Relaxed structures: CdTe

In CdTe, every Cd atom was replaced by Mn or Pb. Each began in the structure of CdTe, and the atoms and the lattice relaxed within its symmetry.

MnTe (P63mc), spin-polarized, not the ground state, relaxed in HSE06 (our DFT code):
{"group": "P6_3mc", "cell": {"a": 4.544, "c": 7.394}, "sites": [["Mn", "2b", "1/3", "2/3", 0.9989], ["Te", "2b", "1/3", "2/3", 0.3754]]}

MnTe (P63mc), spin-polarized, not the ground state, relaxed in r2SCAN (our DFT code):
{"group": "P6_3mc", "cell": {"a": 4.513, "c": 7.362}, "sites": [["Mn", "2b", "1/3", "2/3", 0.9993], ["Te", "2b", "1/3", "2/3", 0.375]]}

MnTe (P63mc), spin-polarized, not the ground state, relaxed in r2SCAN+rVV10 (our DFT code):
{"group": "P6_3mc", "cell": {"a": 4.488, "c": 7.326}, "sites": [["Mn", "2b", "1/3", "2/3", 0.9994], ["Te", "2b", "1/3", "2/3", 0.3749]]}

MnTe (P63mc), spin-polarized, not the ground state, relaxed in LDA (CP2K):
{"group": "P6_3mc", "cell": {"a": 4.394, "c": 7.161}, "sites": [["Mn", "2b", "1/3", "2/3", 0.9991], ["Te", "2b", "1/3", "2/3", 0.3752]]}

PbTe (P63/mmc), unstable to distortion according to a learned potential, relaxed in HSE06 (our DFT code):
{"group": "P6_3/mmc", "cell": {"a": 5.497, "c": 6.558}, "sites": [["Pb", "2d", "1/3", "2/3", 0.75], ["Te", "2c", "1/3", "2/3", 0.25]]}

PbTe (P63/mmc), unstable to distortion according to a learned potential, relaxed in r2SCAN+rVV10 (our DFT code):
{"group": "P6_3/mmc", "cell": {"a": 5.461, "c": 6.534}, "sites": [["Pb", "2d", "1/3", "2/3", 0.75], ["Te", "2c", "1/3", "2/3", 0.25]]}

MnTe (P63mc), held on the lattice of CdTe, spin-polarized, relaxed in HSE06 (our DFT code):
{"group": "P6_3mc", "cell": {"a": 4.637, "c": 7.598}, "sites": [["Mn", "2b", "1/3", "2/3", 0.9995], ["Te", "2b", "1/3", "2/3", 0.3748]]}

MnTe (P63mc), held on the lattice of CdTe, spin-polarized, relaxed in PBEsol (VASP):
{"group": "P6_3mc", "cell": {"a": 4.589, "c": 7.524}, "sites": [["Mn", "2b", "1/3", "2/3", 0.9995], ["Te", "2b", "1/3", "2/3", 0.3748]]}

MnTe (P63mc), held on the lattice of CdTe, spin-polarized, relaxed in r2SCAN (our DFT code):
{"group": "P6_3mc", "cell": {"a": 4.632, "c": 7.595}, "sites": [["Mn", "2b", "1/3", "2/3", 0.9996], ["Te", "2b", "1/3", "2/3", 0.3747]]}

MnTe (P63mc), held on the lattice of CdTe, spin-polarized, relaxed in r2SCAN+rVV10 (our DFT code):
{"group": "P6_3mc", "cell": {"a": 4.602, "c": 7.553}, "sites": [["Mn", "2b", "1/3", "2/3", 0.9998], ["Te", "2b", "1/3", "2/3", 0.3745]]}

MnTe (P63mc), held on the lattice of CdTe, spin-polarized, relaxed in LDA (CP2K):
{"group": "P6_3mc", "cell": {"a": 4.553, "c": 7.479}, "sites": [["Mn", "2b", "1/3", "2/3", 0.9996], ["Te", "2b", "1/3", "2/3", 0.3747]]}
